Computed properties of ZnNiO2 (Pmmm)

ZnNiO2 was derived from MgNiO2 (P4/mmm) by replacing Mg by Zn.

How was it computed?
HSE06: hybrid DFT (our DFT code), gave the structure
r2SCAN: meta-GGA DFT (our DFT code), relaxed for itself
PBEsol+SOC: plane-wave DFT (VASP), at the HSE06 geometry

Computing times, on virtual CPUs of a shared AMD EPYC server
Method | k-points | One run
HSE06 (our DFT code) | 11×7×7 | 1.9 min on 8 CPUs
HSE06 (VASP) | 5×3×3 | not given
r2SCAN (our DFT code) | 12×7×7 | 91 s on 1 CPU
PBEsol+SOC (VASP) | 12×7×7 | not given
TASK (VASP) | 12×7×7 | not given
r2SCAN (our DFT code, second run) | 12×7×7 | 48 s on 1 CPU
CAM-B3LYP (VASP) | 7×4×4 | not given
HSE06+BSE (VASP) | 9×5×5 | not given
PBEsol+DMFT (w2dynamics) | 22×22×16 | not given
One run is the wall time to compute the 8-atom cell from scratch, at fixed geometry with those k-points, plus any analysis of its bands, orbitals and charges, which differs between methods. Semilocal runs correct the energies, forces and stresses of HSE06 (VASP) for a coarse k-mesh, and a single run's time leaves them out. The time of a method with +BSE in its name includes its semilocal bands and screening, but not the run whose gap it borrows. DMFT's k-points and times are for primitive cells, which can have fewer atoms, and one run covers its bands and all the iterations of its loop.

To within 0.02 Å, the relaxed crystal has the higher symmetry P4/mmm. In a test of crystals so near a higher symmetry, about one in twenty had stopped over 1 meV per atom short of its minimum. Bulk ZnNiO2 was computed with one antiparallel order, which can lower its symmetry. At its relaxed geometry under PBEsol, the parallel order ends about 295 meV per magnetic atom higher, and no other order was tried. That test may not hold for HSE06, which finds much larger moments.

Where are the atoms?
Orthorhombic, Pmmm (No. 47), with a = 2.986 Å, b = 2.989 Å, c = 4.224 Å
O 1c (0, 0, 1/2), 1f (1/2, 1/2, 0)
Zn 1a (0, 0, 0)
Ni 1h (1/2, 1/2, 1/2)

Zn has 6 O at 2.11 Å; Ni has 6 O at 2.11 Å.

What does the calculation predict?
Property | HSE06 | r2SCAN | PBEsol+SOC
Band gap (eV) | 3.19 | 1.88 | 0.62
Formation energy (eV/atom) | −1.443 | −1.344 | n/a
Volume per atom (Å³) | 9.42 | 9.36 | n/a
Harmonic-mean electron mass (m_e) | 0.265 | 0.264 | n/a

In HSE06 the gap is direct; the valence edge is mainly O p and Zn d; the conduction edge is mainly Zn s and O s. PBEsol in our DFT code disagrees on the harmonic-mean electron mass, giving 1.066 m_e. Local-orbital PBEsol in the program CP2K disagrees on the harmonic-mean electron mass, giving 1.042 m_e. Dynamical mean-field theory (PBEsol+DMFT in w2dynamics; U = 8.9 eV and J = 0.93 eV on Ni d; a static U of 8 eV on O p) describes the paramagnet at 600 K. Such results depend on U and J, and a gap is typically 0.6 eV off. The paramagnet is an insulator, whose gap is set by a wide band with few states. It has a gap of about 3.1 eV and unscreened d moments of up to 1.9 μB. Excitons were added by the Bethe-Salpeter equation (HSE06+BSE, in VASP), on r2SCAN bands moved rigidly to the gap of HSE06. In tests, such excitons' binding energies lay 10 to 90% above those of published calculations. The ions are held still. In a polar crystal their screening weakens the real binding, at times severalfold if it is well under 1 eV. In a magnet the binding energy is rough, and excitons that flip a spin are left out. In HSE06+BSE, the lowest direct exciton's binding energy is 2.76 eV. The binding energy counts from the smallest direct gap, and that exciton is dark or weak.

What is known of its stability?
At 0 K, PBEsol in our DFT code finds no imaginary vibration at the zone centre.